Li4Eu7Hg4Ge10 (Cmmm)

The starting structure is that of Li8Pr7Ge10 (Cmmm), with Pr replaced by Eu, and the Li on one of its sites replaced by Hg.

Method
VASP relaxed the atoms and the lattice in PBE+U, with PBE PAW potentials (Li_sv, Ge_d, Eu, Hg), a 520 eV cutoff, Gaussian smearing of 0.1 eV, U = 6 eV on Eu f and 6×4×4 k-points along the computed cell's own vectors. The spins are collinear and spin–orbit coupling is left out, so no moment has an orbital part. An atom's moment is the part within a sphere round it, so the atoms' moments needn't add up to the cell's.

Computing times, on virtual CPUs of a shared Intel Xeon server
Method | k-points | Work | Runs | Total CPU time
PBE+U (VASP) | 6×4×4 | 1 cell of 25 atoms, relaxed | 2 | 69 h
A total includes any relaxation, mostly from another method's geometry, and further runs for band edges, spin states, other properties or references, whose cells and meshes can differ.

The PBE+U formation energy is against the pure elements, each relaxed by the same method, and has no fitted corrections. In a test on known compounds, such values lay typically 0.05 eV per atom from measured enthalpies, and over 0.18 in one case of ten. It doesn't show whether the crystal is stable against other compounds.

Structure
The crystal is orthorhombic, Cmmm (No. 65), with a = 7.334 Å, b = 34.816 Å, c = 4.637 Å. These and the sites are of the conventional cell, and the computed one has 25 atoms.

Element | Site | Position | Spin moment in PBE+U (μB)
Li | 8p | 0.3129, 0.1443, 0 | 0.00
Ge | 8p | 0.1754, 0.2173, 0 | −0.02
Ge | 4j | 0, 0.3708, 1/2 | −0.02
Ge | 4i | 0, 0.0979, 0 | −0.02
Ge | 4h | 0.3278, 0, 1/2 | −0.02
Eu | 4j | 0, 0.1633, 1/2 | 6.73
Eu | 4j | 0, 0.2787, 1/2 | 6.72
Eu | 4i | 0, 0.4438, 0 | 6.72
Eu | 2a | 0, 0, 0 | 6.74
Hg | 8q | 0.2081, 0.0763, 1/2 | −0.01

Results
Property | Method and value
Net spin moment of the 25-atom cell | PBE+U gives 49.39 μB
Formation energy | PBE+U gives −0.493 eV/atom
Volume | PBE+U gives 23.68 Å³ per atom

In PBE+U the state given has parallel spins, and no gap or one of under 0.1 eV. Its spins started with sizes of 7 μB on Eu. The crystal was relaxed from a start with parallel spins. No other order was tried, so the true one is left open. The relaxation kept the symmetry of the atoms and their starting spins. Any distortions of under 0.02 Å were then averaged out.